Relaxed structures: Ga3Al2As4Sb

In Ga3Al2As4Sb, one Ga atom in 9 (site 3 of 3) was replaced by Si, Ge or Pb. All runs used one cell of 30 atoms, in which the atoms and the lattice relaxed.

Ga3Al2As4Sb (Cm), relaxed in PBEsol (GPAW):
{"group": "Cm", "cell": {"a": 7.08, "b": 4.091, "c": 16.887, "beta": 98.02}, "sites": [["Al", "2a", 0.1999, 0, 0.6], ["Al", "2a", 0.4042, 0, 0.2115], ["As", "2a", 0.1471, 0.5, 0.9423], ["As", "2a", 0.2494, 0, 0.7472], ["As", "2a", 0.351, 0.5, 0.5535], ["As", "2a", 0.4525, 0, 0.3581], ["Ga", "2a", 0.0985, 0.5, 0.7947], ["Ga", "2a", 0.3018, 0.5, 0.4057], ["Ga", "2a", 0.4962, 0.5, 0.9893], ["Sb", "2a", 0.0494, 0, 0.1476]]}

Si substituting for Ga (site 3 of 3) in Ga3Al2As4Sb (Cm), 1 in 9, relaxed in PBEsol (GPAW):
30
Lattice="-6.1825 -3.5695 -0.0033 6.1696 -3.5472 0.0017 2.0675 1.1937 16.5372" pbc="T T T"
Ga -2.066 -3.561 0.186
Ga 2.053 -3.555 0.187
Ga 0.009 0.005 0.186
As -0.007 -4.741 0.915
As 2.06 -1.183 0.916
As -2.05 -1.184 1.017
Ga -0.019 -4.748 3.351
Si -2.053 -1.185 3.419
Ga 2.048 -1.19 3.353
As -4.09 -2.361 4.138
As 4.127 -2.413 4.153
As -0.039 -2.336 4.151
Al -4.105 -2.37 6.622
Al -0.024 -2.354 6.635
Al 4.119 -2.391 6.637
As -2.063 -3.575 7.36
As 2.042 -3.546 7.362
As 0.019 0.011 7.383
Ga -2.063 -3.568 9.851
Ga 2.048 -3.55 9.853
Ga 0.009 0.005 9.873
As -0.003 -4.734 10.615
As -2.062 -1.191 10.591
As 2.068 -1.183 10.617
Al -2.069 -1.195 13.049
Al -0.006 -4.73 13.068
Al 2.07 -1.187 13.07
Sb -4.127 -2.383 14.083
Sb -0.002 -2.35 14.088
Sb 4.133 -2.374 14.09

Ge substituting for Ga (site 3 of 3) in Ga3Al2As4Sb (Cm), 1 in 9, relaxed in PBEsol (GPAW):
30
Lattice="-6.1791 -3.5675 0 6.1757 -3.5615 0 2.06 1.1893 16.6047" pbc="T T T"
Ga -2.062 -3.571 0.171
Ga 2.052 -3.562 0.172
Ga 0.006 0.003 0.174
As -0.003 -4.752 0.918
As 2.059 -1.189 0.918
As -2.058 -1.188 0.958
Ga -0.004 -4.75 3.362
Ge -2.062 -1.19 3.447
Ga 2.06 -1.19 3.362
As -4.16 -2.402 4.188
As 0.038 -2.392 4.186
As 4.123 -2.333 4.186
Al -4.122 -2.38 6.663
Al -0.002 -2.374 6.662
Al 4.119 -2.377 6.662
As -2.06 -3.566 7.407
As 2.058 -3.563 7.407
As -0.001 -0.001 7.418
Ga -2.059 -3.566 9.893
Ga 2.058 -3.562 9.893
Ga -0.001 0 9.904
As 0.001 -4.749 10.662
As -2.063 -1.191 10.663
As 2.063 -1.187 10.662
Al -0.002 -4.747 13.118
Al -2.066 -1.193 13.119
Al 2.063 -1.19 13.118
Sb -4.128 -2.383 14.14
Sb -0.001 -2.368 14.138
Sb 4.125 -2.378 14.138

Pb substituting for Ga (site 3 of 3) in Ga3Al2As4Sb (Cm), 1 in 9, relaxed in PBEsol (GPAW):
30
Lattice="-6.2151 -3.5883 0 6.2142 -3.5868 0 2.0717 1.1961 16.7217" pbc="T T T"
Ga -6.197 -3.578 0.122
Ga -2.071 -3.616 0.12
Ga 2.048 -3.572 0.12
As -2.075 -1.198 0.772
As 0 -4.785 0.914
As 2.07 -1.195 0.914
Ga 0.001 -4.782 3.377
Ga 2.074 -1.195 3.377
Pb -2.073 -1.197 3.492
As -4.346 -2.509 4.296
As 0.203 -2.506 4.292
As 4.146 -2.158 4.292
Al -4.172 -2.409 6.759
Al 0.029 -2.409 6.757
Al 4.143 -2.357 6.757
As -2.071 -3.563 7.497
As 2.093 -3.599 7.497
As -0.023 -0.013 7.494
Ga -2.071 -3.575 9.984
Ga 2.082 -3.593 9.984
Ga -0.011 -0.007 9.979
As 0.001 -4.786 10.726
As 2.07 -1.193 10.726
As -2.07 -1.195 10.762
Al -0.001 -4.79 13.187
Al -2.067 -1.193 13.216
Al 2.066 -1.192 13.187
Sb -4.142 -2.392 14.202
Sb 0.005 -2.403 14.2
Sb 4.135 -2.381 14.2
